Relaxed structures: Ga6P5As

In Ga6P5As, every Ga atom was replaced by B, Al or In. Each began in the structure of Ga6P5As, and the atoms and the lattice relaxed within its symmetry.

Ga6P5As (Cm), relaxed in r2SCAN (VASP):
{"group": "Cm", "cell": {"a": 16.904, "b": 3.88, "c": 7.761, "beta": 103.28}, "sites": [["As", "2a", 0.4166, 0, 0.4587], ["Ga", "2a", 0.0044, 0, 0.5017], ["Ga", "2a", 0.1658, 0.5, 0.8344], ["Ga", "2a", 0.1676, 0.5, 0.3321], ["Ga", "2a", 0.331, 0, 0.6717], ["Ga", "2a", 0.3318, 0, 0.1602], ["Ga", "2a", 0.4996, 0.5, 0.9998], ["P", "2a", 0.0837, 0, 0.7941], ["P", "2a", 0.0848, 0, 0.2899], ["P", "2a", 0.2484, 0.5, 0.6263], ["P", "2a", 0.2497, 0.5, 0.1227], ["P", "2a", 0.4166, 0, 0.9584]]}

Ga6P5As (Cm), relaxed in PBEsol (VASP):
{"group": "Cm", "cell": {"a": 16.865, "b": 3.872, "c": 7.743, "beta": 103.27}, "sites": [["As", "2a", 0.4165, 0, 0.4583], ["Ga", "2a", 0.0046, 0, 0.5017], ["Ga", "2a", 0.1656, 0.5, 0.8344], ["Ga", "2a", 0.1677, 0.5, 0.3323], ["Ga", "2a", 0.331, 0, 0.6717], ["Ga", "2a", 0.3316, 0, 0.1595], ["Ga", "2a", 0.4996, 0.5, 0.0002], ["P", "2a", 0.0837, 0, 0.7943], ["P", "2a", 0.085, 0, 0.29], ["P", "2a", 0.2484, 0.5, 0.6265], ["P", "2a", 0.2497, 0.5, 0.1226], ["P", "2a", 0.4167, 0, 0.9583]]}

Ga6P5As (Cm), relaxed in optB88-vdW (SIESTA):
{"group": "Cm", "cell": {"a": 17.205, "b": 3.949, "c": 7.898, "beta": 103.29}, "sites": [["As", "2a", 0.4166, 0, 0.4585], ["Ga", "2a", 0.0044, 0, 0.5019], ["Ga", "2a", 0.1657, 0.5, 0.8343], ["Ga", "2a", 0.1676, 0.5, 0.3321], ["Ga", "2a", 0.331, 0, 0.6714], ["Ga", "2a", 0.3317, 0, 0.16], ["Ga", "2a", 0.4996, 0.5, 0.0002], ["P", "2a", 0.0837, 0, 0.7943], ["P", "2a", 0.0849, 0, 0.2901], ["P", "2a", 0.2484, 0.5, 0.6263], ["P", "2a", 0.2497, 0.5, 0.1226], ["P", "2a", 0.4167, 0, 0.9583]]}

B6P5As (Cm), relaxed in r2SCAN (VASP):
{"group": "Cm", "cell": {"a": 14.1, "b": 3.234, "c": 6.469, "beta": 103.26}, "sites": [["As", "2a", 0.0829, 0.5, 0.5416], ["B", "2a", 0.0007, 0, 0.0001], ["B", "2a", 0.1692, 0.5, 0.8429], ["B", "2a", 0.1696, 0.5, 0.3265], ["B", "2a", 0.3321, 0, 0.6679], ["B", "2a", 0.3345, 0, 0.1654], ["B", "2a", 0.4938, 0.5, 0.4973], ["P", "2a", 0.084, 0.5, 0.0418], ["P", "2a", 0.2505, 0, 0.8782], ["P", "2a", 0.2515, 0, 0.3727], ["P", "2a", 0.4149, 0.5, 0.7094], ["P", "2a", 0.4163, 0.5, 0.2062]]}

B6P5As (Cm), relaxed in PBEsol (VASP):
{"group": "Cm", "cell": {"a": 14.067, "b": 3.227, "c": 6.454, "beta": 103.26}, "sites": [["As", "2a", 0.0829, 0.5, 0.5417], ["B", "2a", 0.0007, 0, 0], ["B", "2a", 0.1692, 0.5, 0.8431], ["B", "2a", 0.1697, 0.5, 0.3263], ["B", "2a", 0.332, 0, 0.6679], ["B", "2a", 0.3346, 0, 0.1653], ["B", "2a", 0.4936, 0.5, 0.4972], ["P", "2a", 0.0839, 0.5, 0.0418], ["P", "2a", 0.2505, 0, 0.8783], ["P", "2a", 0.2517, 0, 0.3727], ["P", "2a", 0.4148, 0.5, 0.7097], ["P", "2a", 0.4163, 0.5, 0.2059]]}

B6P5As (Cm), relaxed in optB88-vdW (SIESTA):
{"group": "Cm", "cell": {"a": 14.3, "b": 3.28, "c": 6.561, "beta": 103.26}, "sites": [["As", "2a", 0.0829, 0.5, 0.5416], ["B", "2a", 0.0006, 0, 0.0001], ["B", "2a", 0.1692, 0.5, 0.8432], ["B", "2a", 0.1697, 0.5, 0.3263], ["B", "2a", 0.3321, 0, 0.6679], ["B", "2a", 0.3345, 0, 0.1653], ["B", "2a", 0.4937, 0.5, 0.4973], ["P", "2a", 0.0839, 0.5, 0.0418], ["P", "2a", 0.2505, 0, 0.8783], ["P", "2a", 0.2516, 0, 0.3727], ["P", "2a", 0.4149, 0.5, 0.7096], ["P", "2a", 0.4163, 0.5, 0.206]]}

Al6P5As (Cm), relaxed in r2SCAN (VASP):
{"group": "Cm", "cell": {"a": 16.964, "b": 3.894, "c": 7.787, "beta": 103.27}, "sites": [["Al", "2a", 0.0003, 0, 0.9998], ["Al", "2a", 0.1683, 0.5, 0.8398], ["Al", "2a", 0.1688, 0.5, 0.3288], ["Al", "2a", 0.3325, 0, 0.6675], ["Al", "2a", 0.3342, 0, 0.1658], ["Al", "2a", 0.4958, 0.5, 0.4983], ["As", "2a", 0.0835, 0.5, 0.5417], ["P", "2a", 0.0833, 0.5, 0.0417], ["P", "2a", 0.2504, 0, 0.8772], ["P", "2a", 0.2515, 0, 0.3738], ["P", "2a", 0.4151, 0.5, 0.71], ["P", "2a", 0.4163, 0.5, 0.2057]]}

Al6P5As (Cm), relaxed in PBEsol (VASP):
{"group": "Cm", "cell": {"a": 16.961, "b": 3.894, "c": 7.787, "beta": 103.27}, "sites": [["Al", "2a", 0.0044, 0, 0.5017], ["Al", "2a", 0.1657, 0.5, 0.8343], ["Al", "2a", 0.1676, 0.5, 0.3324], ["Al", "2a", 0.331, 0, 0.6715], ["Al", "2a", 0.3316, 0, 0.1598], ["Al", "2a", 0.4996, 0.5, 0.0003], ["As", "2a", 0.4165, 0, 0.4584], ["P", "2a", 0.0837, 0, 0.7945], ["P", "2a", 0.085, 0, 0.2898], ["P", "2a", 0.2484, 0.5, 0.6263], ["P", "2a", 0.2496, 0.5, 0.1227], ["P", "2a", 0.4168, 0, 0.9583]]}

Al6P5As (Cm), relaxed in optB88-vdW (SIESTA):
{"group": "Cm", "cell": {"a": 17.19, "b": 3.945, "c": 7.891, "beta": 103.27}, "sites": [["Al", "2a", 0.0043, 0, 0.5017], ["Al", "2a", 0.1658, 0.5, 0.8343], ["Al", "2a", 0.1676, 0.5, 0.3324], ["Al", "2a", 0.3311, 0, 0.6714], ["Al", "2a", 0.3317, 0, 0.1601], ["Al", "2a", 0.4997, 0.5, 0.0002], ["As", "2a", 0.4165, 0, 0.4584], ["P", "2a", 0.0837, 0, 0.7944], ["P", "2a", 0.0849, 0, 0.29], ["P", "2a", 0.2484, 0.5, 0.6263], ["P", "2a", 0.2496, 0.5, 0.1227], ["P", "2a", 0.4168, 0, 0.9583]]}

In6P5As (Cm), relaxed in r2SCAN (VASP):
{"group": "Cm", "cell": {"a": 18.294, "b": 4.199, "c": 8.398, "beta": 103.27}, "sites": [["As", "2a", 0.4165, 0, 0.4584], ["In", "2a", 0.004, 0, 0.5015], ["In", "2a", 0.1658, 0.5, 0.8342], ["In", "2a", 0.1676, 0.5, 0.3325], ["In", "2a", 0.3312, 0, 0.6709], ["In", "2a", 0.3318, 0, 0.1606], ["In", "2a", 0.4997, 0.5, 0.0003], ["P", "2a", 0.0837, 0, 0.7942], ["P", "2a", 0.0848, 0, 0.29], ["P", "2a", 0.2485, 0.5, 0.6262], ["P", "2a", 0.2497, 0.5, 0.123], ["P", "2a", 0.4168, 0, 0.9583]]}

In6P5As (Cm), relaxed in PBEsol (VASP):
{"group": "Cm", "cell": {"a": 18.213, "b": 4.182, "c": 8.365, "beta": 103.28}, "sites": [["As", "2a", 0.4165, 0, 0.4585], ["In", "2a", 0.0042, 0, 0.5016], ["In", "2a", 0.1657, 0.5, 0.8343], ["In", "2a", 0.1676, 0.5, 0.3324], ["In", "2a", 0.3311, 0, 0.6711], ["In", "2a", 0.3318, 0, 0.1604], ["In", "2a", 0.4996, 0.5, 0.0003], ["P", "2a", 0.0837, 0, 0.7944], ["P", "2a", 0.0849, 0, 0.2898], ["P", "2a", 0.2484, 0.5, 0.6261], ["P", "2a", 0.2497, 0.5, 0.1229], ["P", "2a", 0.4168, 0, 0.9582]]}

In6P5As (Cm), relaxed in optB88-vdW (SIESTA):
{"group": "Cm", "cell": {"a": 18.578, "b": 4.266, "c": 8.532, "beta": 103.28}, "sites": [["As", "2a", 0.4165, 0, 0.4584], ["In", "2a", 0.0038, 0, 0.5013], ["In", "2a", 0.1657, 0.5, 0.8342], ["In", "2a", 0.1676, 0.5, 0.3325], ["In", "2a", 0.3313, 0, 0.6708], ["In", "2a", 0.3319, 0, 0.1608], ["In", "2a", 0.4997, 0.5, 0.0003], ["P", "2a", 0.0836, 0, 0.7941], ["P", "2a", 0.0849, 0, 0.2901], ["P", "2a", 0.2485, 0.5, 0.6262], ["P", "2a", 0.2497, 0.5, 0.1229], ["P", "2a", 0.4168, 0, 0.9583]]}

Al6P5As (Cm), held on the lattice of Ga6P5As, relaxed in r2SCAN (VASP):
{"group": "Cm", "cell": {"a": 16.911, "b": 3.882, "c": 7.764, "beta": 103.28}, "sites": [["Al", "2a", 0.0042, 0, 0.5017], ["Al", "2a", 0.1658, 0.5, 0.8342], ["Al", "2a", 0.1675, 0.5, 0.3325], ["Al", "2a", 0.3312, 0, 0.6712], ["Al", "2a", 0.3317, 0, 0.1602], ["Al", "2a", 0.4997, 0.5, 0.0002], ["As", "2a", 0.4165, 0, 0.4584], ["P", "2a", 0.0837, 0, 0.7943], ["P", "2a", 0.0849, 0, 0.29], ["P", "2a", 0.2485, 0.5, 0.6262], ["P", "2a", 0.2496, 0.5, 0.1228], ["P", "2a", 0.4168, 0, 0.9583]]}

Al6P5As (Cm), held on the lattice of Ga6P5As, relaxed in PBEsol (VASP):
{"group": "Cm", "cell": {"a": 16.865, "b": 3.872, "c": 7.743, "beta": 103.27}, "sites": [["Al", "2a", 0.0045, 0, 0.5017], ["Al", "2a", 0.1657, 0.5, 0.8343], ["Al", "2a", 0.1677, 0.5, 0.3324], ["Al", "2a", 0.331, 0, 0.6715], ["Al", "2a", 0.3317, 0, 0.1598], ["Al", "2a", 0.4996, 0.5, 0.0003], ["As", "2a", 0.4164, 0, 0.4584], ["P", "2a", 0.0837, 0, 0.7946], ["P", "2a", 0.085, 0, 0.2898], ["P", "2a", 0.2483, 0.5, 0.6263], ["P", "2a", 0.2496, 0.5, 0.1227], ["P", "2a", 0.4169, 0, 0.9583]]}

Al6P5As (Cm), held on the lattice of Ga6P5As, relaxed in optB88-vdW (SIESTA):
{"group": "Cm", "cell": {"a": 17.205, "b": 3.949, "c": 7.898, "beta": 103.29}, "sites": [["Al", "2a", 0.0043, 0, 0.5017], ["Al", "2a", 0.1658, 0.5, 0.8343], ["Al", "2a", 0.1676, 0.5, 0.3324], ["Al", "2a", 0.3311, 0, 0.6713], ["Al", "2a", 0.3317, 0, 0.1601], ["Al", "2a", 0.4997, 0.5, 0.0002], ["As", "2a", 0.4165, 0, 0.4584], ["P", "2a", 0.0837, 0, 0.7944], ["P", "2a", 0.0849, 0, 0.29], ["P", "2a", 0.2484, 0.5, 0.6263], ["P", "2a", 0.2496, 0.5, 0.1227], ["P", "2a", 0.4167, 0, 0.9583]]}
